Relaxed structures: Ge3Si

One point defect at a time was put into Ge3Si: Ge vacancy (site 2 of 6); Ge vacancy (site 3 of 6). The perfect cell has 32 atoms. Its lattice was held, and the atoms relaxed.

Ge3Si (P-1), relaxed in r2SCAN (VASP):
{"group": "P-1", "cell": {"a": 3.971, "b": 6.864, "c": 13.142, "alpha": 94.95, "beta": 98.69, "gamma": 90.0}, "sites": [["Ge", "2i", 0.014, 0.6766, 0.0276], ["Ge", "2i", 0.1085, 0.7046, 0.2167], ["Ge", "2i", 0.1396, 0.0519, 0.2792], ["Ge", "2i", 0.2345, 0.0799, 0.4691], ["Ge", "2i", 0.2667, 0.4241, 0.5334], ["Ge", "2i", 0.3614, 0.4591, 0.723], ["Si", "2i", 0.3924, 0.7997, 0.7849], ["Si", "2i", 0.4838, 0.8329, 0.9672]]}

Ge3Si (started in P-1), relaxed in PBEsol (GPAW) (doubtful: it relaxed to a cell whose proportions differ from the given one's by over 8%):
{"group": "C2/m", "cell": {"a": 26.026, "b": 3.982, "c": 6.876, "beta": 94.98}, "sites": [["Ge", "4i", 0.0137, 0, 0.6766], ["Ge", "4i", 0.1083, 0, 0.7046], ["Ge", "4i", 0.1384, 0.5, 0.5406], ["Ge", "4i", 0.1396, 0, 0.0518], ["Ge", "4i", 0.2332, 0.5, 0.5756], ["Ge", "4i", 0.2346, 0, 0.08], ["Si", "4i", 0.0164, 0.5, 0.1668], ["Si", "4i", 0.1074, 0.5, 0.1999]]}

Ge3Si (started in P-1), relaxed in LDA (CP2K):
{"group": "C2/m", "cell": {"a": 25.641, "b": 3.921, "c": 6.773, "beta": 94.98}, "sites": [["Ge", "4i", 0.014, 0, 0.676], ["Ge", "4i", 0.1085, 0, 0.7045], ["Ge", "4i", 0.1388, 0.5, 0.5418], ["Ge", "4i", 0.1397, 0, 0.0512], ["Ge", "4i", 0.2335, 0.5, 0.5761], ["Ge", "4i", 0.2346, 0, 0.0797], ["Si", "4i", 0.0163, 0.5, 0.1676], ["Si", "4i", 0.1078, 0.5, 0.2007]]}

A neutral Ge vacancy (site 2 of 6) in Ge3Si (P-1), 32-atom cell, relaxed in r2SCAN (VASP):
31
Lattice="-0.6014 3.9714 6.8373 0.6014 3.9714 -6.8373 -12.9916 -1.9857 -0.0054" pbc="T T T"
Ge -2.405 3.966 -4.827
Ge 0.048 3.969 -4.628
Ge -5.815 1.982 -4.04
Ge -3.337 1.981 -3.729
Ge -9.131 3.985 -3.146
Ge -6.69 3.976 -2.903
Ge -12.442 1.984 -2.216
Ge -9.993 1.984 -2.025
Si -2.73 1.978 -1.378
Si -2.688 5.96 -1.367
Si -0.346 1.985 -1.143
Si -0.324 5.958 -1.138
Ge -6.157 -0.092 -0.507
Ge -6.135 4.05 -0.509
Ge -3.669 -0.019 -0.354
Ge -3.645 3.984 -0.35
Ge -9.41 1.989 0.358
Ge -9.101 5.964 0.382
Ge -6.967 1.984 0.535
Si -12.632 -0.024 1.123
Si -12.621 3.997 1.128
Si -10.249 -0.038 1.348
Si -10.245 4.016 1.347
Ge -2.966 3.977 2.017
Ge -0.482 3.974 2.215
Ge -6.331 1.991 2.888
Ge -3.874 1.99 3.133
Ge -9.732 3.959 3.688
Ge -7.299 3.968 3.936
Ge -13.013 1.989 4.649
Ge -10.539 1.988 4.88

A neutral Ge vacancy (site 2 of 6) in Ge3Si (P-1), 32-atom cell, relaxed in PBEsol (GPAW) (doubtful: it relaxed to a cell whose proportions differ from the given one's by over 8%):
31
Lattice="-0.6012 3.9815 6.8495 0.6012 3.9815 -6.8495 -13.0129 -1.9908 -0.0076" pbc="T T T"
Ge -2.414 3.976 -4.847
Ge 0.047 3.977 -4.636
Ge -5.879 1.987 -4.212
Ge -3.386 1.988 -3.762
Ge -9.125 3.996 -3.148
Ge -6.665 3.96 -2.894
Ge -12.462 1.986 -2.221
Ge -10.004 1.988 -2.022
Si -2.789 1.985 -1.393
Si -2.693 5.979 -1.368
Si -0.386 1.995 -1.149
Si -0.326 5.972 -1.134
Ge -6.225 -0.219 -0.442
Ge -3.714 -0.027 -0.357
Ge -6.199 4.174 -0.449
Ge -3.684 4.007 -0.348
Ge -9.389 1.993 0.362
Ge -9.047 5.978 0.4
Ge -6.928 1.984 0.507
Si -12.646 -0.029 1.111
Si -12.622 4.008 1.126
Si -10.249 -0.038 1.35
Si -10.239 4.024 1.354
Ge -2.966 3.989 2.018
Ge -0.462 3.982 2.225
Ge -6.364 1.999 2.89
Ge -3.888 1.995 3.138
Ge -9.715 3.971 3.7
Ge -7.27 4.007 3.963
Ge -13.027 2 4.668
Ge -10.531 1.998 4.904

A neutral Ge vacancy (site 2 of 6) in Ge3Si (P-1), 32-atom cell, relaxed in LDA (CP2K):
31
Lattice="-0.5918 3.9207 6.7466 0.5918 3.9207 -6.7466 -12.8203 -1.9604 -0.0085" pbc="T T T"
Ge -2.381 3.916 -4.77
Ge 0.039 3.917 -4.563
Ge -5.781 1.958 -4.11
Ge -3.328 1.958 -3.707
Ge -8.986 3.933 -3.097
Ge -6.57 3.908 -2.852
Ge -12.271 1.956 -2.192
Ge -9.854 1.958 -1.996
Si -2.747 1.956 -1.371
Si -2.662 5.887 -1.352
Si -0.371 1.964 -1.136
Si -0.318 5.881 -1.124
Ge -6.102 4.09 -0.452
Ge -6.123 -0.189 -0.447
Ge -3.654 -0.026 -0.346
Ge -3.628 3.946 -0.339
Ge -9.253 1.962 0.35
Ge -8.929 5.884 0.379
Ge -6.837 1.955 0.504
Si -12.461 -0.029 1.101
Si -12.442 3.947 1.114
Si -10.09 -0.038 1.332
Si -10.083 3.96 1.336
Ge -2.928 3.927 1.989
Ge -0.466 3.921 2.194
Ge -6.269 1.968 2.843
Ge -3.836 1.965 3.084
Ge -9.569 3.911 3.649
Ge -7.166 3.937 3.901
Ge -12.83 1.968 4.591
Ge -10.376 1.966 4.816

A neutral Ge vacancy (site 3 of 6) in Ge3Si (P-1), 32-atom cell, relaxed in r2SCAN (VASP):
31
Lattice="-0.6014 3.9714 6.8373 0.6014 3.9714 -6.8373 -12.9916 -1.9857 -0.0054" pbc="T T T"
Ge -2.476 3.971 -4.826
Ge -0.028 3.973 -4.632
Ge -5.778 1.981 -3.945
Ge -3.338 1.971 -3.707
Ge -9.127 3.974 -3.115
Ge -6.647 3.975 -2.799
Ge -12.517 1.989 -2.22
Ge -10.064 1.989 -2.02
Si -2.82 2.026 -1.363
Si -2.823 5.917 -1.363
Si -0.438 2.011 -1.134
Si -0.448 5.934 -1.14
Ge -6.103 0.001 -0.549
Ge -3.659 0 -0.372
Ge -3.968 3.969 -0.404
Ge -9.406 2.001 0.345
Ge -9.428 5.944 0.339
Ge -6.92 2.067 0.501
Ge -6.939 5.885 0.5
Si -12.725 0 1.134
Si -12.747 3.971 1.126
Si -10.342 0.005 1.371
Si -10.384 3.967 1.356
Ge -3.134 3.97 1.938
Ge -0.66 3.969 2.175
Ge -6.37 1.988 2.892
Ge -3.938 1.999 3.133
Ge -9.799 3.966 3.693
Ge -7.342 3.965 3.936
Ge -13.191 1.986 4.609
Ge -10.707 1.978 4.809

A neutral Ge vacancy (site 3 of 6) in Ge3Si (P-1), 32-atom cell, relaxed in PBEsol (GPAW) (doubtful: it relaxed to a cell whose proportions differ from the given one's by over 8%):
31
Lattice="-0.6012 3.9815 6.8495 0.6012 3.9815 -6.8495 -13.0129 -1.9908 -0.0076" pbc="T T T"
Ge -2.491 3.985 -4.842
Ge -0.035 3.986 -4.642
Ge -5.842 2.03 -3.978
Ge -3.38 1.977 -3.714
Ge -9.098 3.986 -3.106
Ge -6.611 3.984 -2.592
Ge -12.537 1.994 -2.228
Ge -10.077 2 -2.02
Si -2.84 2.031 -1.364
Si -2.846 5.935 -1.37
Si -0.446 2.018 -1.125
Si -0.467 5.948 -1.139
Ge -6.176 0.003 -0.522
Ge -3.711 0.001 -0.378
Ge -4.035 3.983 -0.411
Ge -9.38 2.015 0.342
Ge -9.4 5.945 0.332
Ge -6.871 2.221 0.416
Ge -6.88 5.746 0.412
Si -12.705 -0.005 1.135
Si -12.765 3.98 1.122
Si -10.306 0.002 1.376
Si -10.399 3.975 1.353
Ge -3.156 3.977 1.932
Ge -0.664 3.971 2.175
Ge -6.441 1.95 2.871
Ge -3.991 2.005 3.135
Ge -9.796 3.979 3.697
Ge -7.318 3.977 3.938
Ge -13.217 1.991 4.615
Ge -10.721 1.983 4.817

A neutral Ge vacancy (site 3 of 6) in Ge3Si (P-1), 32-atom cell, relaxed in LDA (CP2K):
31
Lattice="-0.5918 3.9207 6.7466 0.5918 3.9207 -6.7466 -12.8203 -1.9604 -0.0085" pbc="T T T"
Ge -2.453 3.924 -4.766
Ge -0.036 3.925 -4.569
Ge -5.736 1.974 -3.908
Ge -3.32 1.948 -3.666
Ge -8.977 3.923 -3.053
Ge -6.523 3.923 -2.645
Ge -12.346 1.964 -2.199
Ge -9.926 1.965 -1.991
Si -2.814 5.843 -1.352
Si -2.807 1.998 -1.348
Si -0.436 1.989 -1.116
Si -0.456 5.855 -1.129
Ge -6.061 0.005 -0.52
Ge -3.645 -0.001 -0.365
Ge -3.967 3.919 -0.397
Ge -9.246 1.986 0.332
Ge -9.271 5.856 0.325
Ge -6.778 2.146 0.435
Ge -6.797 5.714 0.439
Si -12.527 -0.004 1.121
Si -12.58 3.921 1.109
Si -10.237 3.914 1.337
Si -10.152 0.004 1.358
Ge -3.115 3.916 1.913
Ge -0.66 3.913 2.14
Ge -6.325 1.943 2.833
Ge -3.921 1.971 3.082
Ge -9.654 3.916 3.648
Ge -7.221 3.913 3.888
Ge -13.024 1.96 4.538
Ge -10.562 1.954 4.743
